Relaxed structures: Ca2TaPt3Ge4

In Ca2TaPt3Ge4, one Ge atom in 12 (site 3 of 3) was replaced by Al or Sb. All runs used one cell of 30 atoms, in which the atoms and the lattice relaxed.

Ca2TaPt3Ge4 (C222), relaxed in r2SCAN (our DFT code):
{"group": "C222", "cell": {"a": 5.871, "b": 5.876, "c": 11.054}, "sites": [["Ca", "4k", 0.25, 0.25, 0.255], ["Ge", "2c", 0, 0.5, 0.5], ["Ge", "2d", 0, 0, 0.5], ["Ge", "4k", 0.25, 0.25, 0.8558], ["Pt", "2b", 0, 0.5, 0], ["Pt", "4k", 0.25, 0.25, 0.628], ["Ta", "2a", 0, 0, 0]]}

Ca2TaPt3Ge4 (C222), relaxed in PBEsol (our DFT code):
{"group": "C222", "cell": {"a": 5.828, "b": 5.832, "c": 11.049}, "sites": [["Ca", "4k", 0.25, 0.25, 0.2534], ["Ge", "2c", 0, 0.5, 0.5], ["Ge", "2d", 0, 0, 0.5], ["Ge", "4k", 0.25, 0.25, 0.8554], ["Pt", "2b", 0, 0.5, 0], ["Pt", "4k", 0.25, 0.25, 0.6297], ["Ta", "2a", 0, 0, 0]]}

Ca2TaPt3Ge4 (C222), relaxed in vdW-DF3-opt2 (Quantum ESPRESSO):
{"group": "C222", "cell": {"a": 5.846, "b": 5.851, "c": 11.088}, "sites": [["Ca", "4k", 0.25, 0.25, 0.2536], ["Ge", "2c", 0, 0.5, 0.5], ["Ge", "2d", 0, 0, 0.5], ["Ge", "4k", 0.25, 0.25, 0.8555], ["Pt", "2b", 0, 0.5, 0], ["Pt", "4k", 0.25, 0.25, 0.63], ["Ta", "2a", 0, 0, 0]]}

Ca2TaPt3Ge4 (C222), relaxed in HSE06 (our DFT code):
{"group": "C222", "cell": {"a": 5.852, "b": 5.858, "c": 11.118}, "sites": [["Ca", "4k", 0.25, 0.25, 0.2539], ["Ge", "2c", 0, 0.5, 0.5], ["Ge", "2d", 0, 0, 0.5], ["Ge", "4k", 0.25, 0.25, 0.8559], ["Pt", "2b", 0, 0.5, 0], ["Pt", "4k", 0.25, 0.25, 0.6281], ["Ta", "2a", 0, 0, 0]]}

Al substituting for Ge (site 3 of 3) in Ca2TaPt3Ge4 (C222), 1 in 12, relaxed in r2SCAN (our DFT code):
30
Lattice="-4.1439 -4.1774 0 -8.2917 4.1813 0 0 0 -11.037" pbc="T T T"
Ta -4.145 -4.167 -11.027
Pt -6.217 -2.087 -11.021
Ta -8.289 -0.007 -11.027
Ge -10.363 0.003 -9.434
Ge -6.198 0.01 -9.44
Ge -2.092 -0.008 -9.44
Ca -8.283 -2.078 -8.232
Ca -4.151 -2.097 -8.232
Ca -8.291 2.092 -8.223
Pt -10.363 0.003 -6.918
Pt -6.217 0 -6.925
Pt -2.073 0.002 -6.925
Ge -4.147 -4.163 -5.504
Ge -6.217 -2.087 -5.525
Ge -2.081 -2.085 -5.525
Ge -8.287 -0.012 -5.504
Ge -4.145 0.001 -5.517
Ge -6.21 2.088 -5.525
Pt -4.145 -2.072 -4.104
Pt -8.291 2.092 -4.133
Pt -4.145 2.075 -4.104
Ca -10.363 0.003 -2.826
Ca -6.22 -0.029 -2.807
Ca -2.071 0.032 -2.807
Al -8.291 2.092 -1.655
Ge -4.11 -2.078 -1.576
Ge -4.18 2.081 -1.576
Ta -4.145 0.001 0
Pt -10.282 2.088 -0.012
Pt -6.3 2.095 -0.012

Al substituting for Ge (site 3 of 3) in Ca2TaPt3Ge4 (C222), 1 in 12, relaxed in PBEsol (our DFT code):
30
Lattice="-4.1111 -4.1434 0 -8.2274 4.1486 0 0 0 -11.0423" pbc="T T T"
Ta -4.11 -4.128 -11.029
Pt -6.168 -2.07 -11.032
Ta -8.227 -0.011 -11.029
Ge -10.282 0.004 -9.431
Ge -6.152 0.009 -9.442
Ge -2.074 -0.005 -9.442
Ca -8.22 -2.062 -8.256
Ca -4.116 -2.078 -8.256
Ca -8.227 2.076 -8.246
Pt -6.169 -0.001 -6.951
Pt -2.056 0.004 -6.951
Pt -10.282 0.004 -6.941
Ge -4.114 -4.131 -5.507
Ge -6.168 -2.07 -5.527
Ge -2.061 -2.067 -5.53
Ge -8.222 -0.009 -5.507
Ge -4.113 0.002 -5.521
Ge -6.164 2.071 -5.53
Pt -4.111 -2.056 -4.087
Pt -8.227 2.076 -4.112
Pt -4.115 2.059 -4.087
Ca -10.282 0.004 -2.811
Ca -6.169 -0.027 -2.79
Ca -2.056 0.031 -2.79
Al -8.227 2.076 -1.65
Ge -4.078 -2.063 -1.585
Ge -4.148 2.067 -1.585
Ta -4.113 0.002 -0.003
Pt -10.212 2.073 -0.004
Pt -6.241 2.079 -0.004

Al substituting for Ge (site 3 of 3) in Ca2TaPt3Ge4 (C222), 1 in 12, relaxed in vdW-DF3-opt2 (Quantum ESPRESSO):
30
Lattice="-4.1231 -4.1596 0 -8.2527 4.166 0 0 0 -11.0805" pbc="T T T"
Ta -4.122 -4.139 -11.066
Pt -6.187 -2.078 -11.07
Ta -8.251 -0.017 -11.066
Ge -10.313 0.005 -9.464
Ge -6.168 0.009 -9.475
Ge -2.082 -0.005 -9.475
Ca -8.245 -2.069 -8.282
Ca -4.129 -2.086 -8.282
Ca -8.252 2.085 -8.276
Pt -10.313 0.005 -6.968
Pt -6.19 -0.002 -6.978
Pt -2.061 0.006 -6.978
Ge -2.066 -2.074 -5.552
Ge -6.184 2.079 -5.552
Ge -4.126 -4.146 -5.523
Ge -6.187 -2.078 -5.546
Ge -8.248 -0.009 -5.523
Ge -4.125 0.002 -5.541
Pt -4.121 -2.061 -4.098
Pt -8.252 2.085 -4.123
Pt -4.13 2.065 -4.098
Ca -10.313 0.005 -2.825
Ca -6.189 -0.031 -2.802
Ca -2.062 0.035 -2.802
Al -8.252 2.085 -1.656
Ge -4.087 -2.069 -1.589
Ge -4.163 2.073 -1.589
Ta -4.125 0.002 -0.003
Pt -10.24 2.083 -0.003
Pt -6.263 2.087 -0.003

Al substituting for Ge (site 3 of 3) in Ca2TaPt3Ge4 (C222), 1 in 12, relaxed in HSE06 (our DFT code):
30
Lattice="-4.1335 -4.1607 0 -8.2703 4.164 0 0 0 -11.101" pbc="T T T"
Ta -4.133 -4.154 -11.092
Pt -6.201 -2.079 -11.087
Ta -8.269 -0.004 -11.092
Ge -10.336 0.003 -9.488
Ge -6.183 0.01 -9.497
Ge -2.086 -0.008 -9.497
Ca -8.263 -2.07 -8.294
Ca -4.139 -2.089 -8.294
Ca -8.27 2.083 -8.281
Pt -10.336 0.003 -6.958
Pt -6.202 -0.001 -6.967
Pt -2.067 0.003 -6.967
Ge -6.201 -2.079 -5.554
Ge -2.078 -2.076 -5.553
Ge -4.135 0.001 -5.555
Ge -6.191 2.078 -5.553
Ge -4.137 -4.143 -5.538
Ge -8.266 -0.016 -5.538
Pt -8.27 2.083 -4.167
Pt -4.136 -2.06 -4.125
Pt -4.133 2.062 -4.125
Ca -10.336 0.003 -2.828
Ca -6.206 -0.028 -2.807
Ca -2.063 0.03 -2.807
Al -8.27 2.083 -1.669
Ge -4.101 -2.07 -1.584
Ge -4.168 2.072 -1.584
Ta -4.135 0.001 0.001
Pt -10.266 2.079 -0.007
Pt -6.274 2.088 -0.007

Sb substituting for Ge (site 3 of 3) in Ca2TaPt3Ge4 (C222), 1 in 12, relaxed in r2SCAN (our DFT code):
30
Lattice="-4.1618 -4.2076 0 -8.3306 4.2147 0 0 0 -11.0628" pbc="T T T"
Ta -4.164 0.002 -11.057
Ta -4.15 -4.102 -11.011
Pt -2.162 -2.097 -10.977
Ta -8.34 -0.101 -11.011
Pt -6.166 2.101 -10.977
Ge -6.253 -0.019 -9.454
Ge -2.075 0.023 -9.454
Ge -10.41 0.006 -9.424
Ca -4.156 -2.088 -8.208
Ca -8.329 2.11 -8.227
Ca -4.173 2.092 -8.208
Pt -10.41 0.006 -6.924
Pt -6.237 -0.02 -6.933
Pt -2.091 0.025 -6.933
Ge -2.101 -2.091 -5.587
Ge -6.227 2.096 -5.587
Ge -4.167 -4.179 -5.531
Ge -6.245 -2.101 -5.531
Ge -8.323 -0.024 -5.531
Ge -4.164 0.002 -5.509
Pt -8.329 2.11 -4.24
Pt -4.156 -2.098 -4.123
Pt -4.173 2.102 -4.123
Ca -10.41 0.006 -2.949
Ca -6.209 -0.046 -2.874
Ca -2.12 0.05 -2.874
Ge -4.165 -2.081 -1.607
Sb -8.329 2.11 -1.585
Ge -4.164 2.085 -1.607
Pt -6.245 -2.101 -0.014

Sb substituting for Ge (site 3 of 3) in Ca2TaPt3Ge4 (C222), 1 in 12, relaxed in PBEsol (our DFT code):
30
Lattice="-4.1325 -4.1732 0 -8.2709 4.1791 0 0 0 -11.0575" pbc="T T T"
Ta -4.134 0.002 -11.05
Ta -4.123 -4.08 -11.007
Pt -2.137 -2.078 -10.973
Ta -8.279 -0.089 -11.007
Pt -6.132 2.082 -10.973
Ge -10.336 0.005 -9.419
Ge -6.206 -0.02 -9.444
Ge -2.063 0.024 -9.444
Ca -4.125 -2.072 -8.222
Ca -8.27 2.092 -8.24
Ca -4.144 2.076 -8.222
Pt -10.336 0.005 -6.941
Pt -6.192 -0.026 -6.948
Pt -2.077 0.03 -6.948
Ge -2.087 -2.072 -5.585
Ge -6.182 2.076 -5.585
Ge -4.137 -4.142 -5.533
Ge -6.201 -2.085 -5.518
Ge -8.264 -0.027 -5.533
Ge -4.134 0.002 -5.506
Pt -8.27 2.092 -4.225
Pt -4.122 -2.08 -4.098
Pt -4.147 2.084 -4.098
Ca -10.336 0.005 -2.933
Ca -6.165 -0.049 -2.852
Ca -2.104 0.053 -2.852
Ge -4.129 -2.069 -1.604
Sb -8.27 2.092 -1.598
Ge -4.14 2.073 -1.604
Pt -6.201 -2.085 -0.014

Sb substituting for Ge (site 3 of 3) in Ca2TaPt3Ge4 (C222), 1 in 12, relaxed in vdW-DF3-opt2 (Quantum ESPRESSO):
30
Lattice="-4.1383 -4.1911 0 -8.2871 4.2015 0 0 0 -11.1011" pbc="T T T"
Ta -4.128 -4.101 -11.05
Ta -8.294 -0.084 -11.05
Ta -4.142 0.003 -11.094
Pt -2.142 -2.084 -11.002
Pt -6.142 2.091 -11.002
Ge -10.355 0.009 -9.455
Ge -6.219 -0.022 -9.48
Ge -2.064 0.029 -9.48
Ca -4.129 -2.079 -8.254
Ca -8.285 2.104 -8.269
Ca -4.155 2.086 -8.254
Pt -10.355 0.009 -6.972
Pt -6.201 -0.03 -6.979
Pt -2.083 0.037 -6.979
Ge -4.143 -4.154 -5.552
Ge -2.094 -2.079 -5.619
Ge -8.279 -0.031 -5.552
Ge -6.19 2.086 -5.619
Ge -6.211 -2.092 -5.536
Ge -4.142 0.003 -5.52
Pt -8.285 2.104 -4.258
Pt -4.124 -2.088 -4.105
Pt -4.159 2.095 -4.105
Ca -10.355 0.009 -2.957
Ca -6.175 -0.051 -2.868
Ca -2.109 0.058 -2.868
Ge -4.132 -2.078 -1.606
Sb -8.285 2.104 -1.611
Ge -4.151 2.085 -1.606
Pt -6.211 -2.092 -0.017

Sb substituting for Ge (site 3 of 3) in Ca2TaPt3Ge4 (C222), 1 in 12, relaxed in HSE06 (our DFT code):
30
Lattice="-4.143 -4.1982 0 -8.2967 4.2087 0 0 0 -11.1135" pbc="T T T"
Ta -4.134 -4.103 -11.064
Ta -8.303 -0.088 -11.064
Ta -4.147 0.004 -11.109
Pt -2.139 -2.091 -11.035
Pt -6.154 2.098 -11.035
Ge -10.366 0.009 -9.474
Ge -6.226 -0.016 -9.498
Ge -2.067 0.023 -9.498
Ca -4.138 -2.084 -8.259
Ca -8.295 2.108 -8.277
Ca -4.156 2.091 -8.259
Pt -10.366 0.009 -6.961
Pt -6.21 -0.018 -6.965
Pt -2.083 0.025 -6.965
Ge -4.147 -4.171 -5.553
Ge -6.218 -2.096 -5.56
Ge -2.092 -2.088 -5.615
Ge -8.289 -0.02 -5.553
Ge -6.202 2.096 -5.615
Ge -4.147 0.004 -5.527
Pt -8.295 2.108 -4.253
Pt -4.137 -2.095 -4.139
Pt -4.156 2.102 -4.139
Ca -10.366 0.009 -2.948
Ca -6.181 -0.043 -2.874
Ca -2.112 0.05 -2.874
Ge -4.144 -2.08 -1.606
Sb -8.295 2.108 -1.598
Ge -4.149 2.087 -1.606
Pt -6.218 -2.096 -0.007
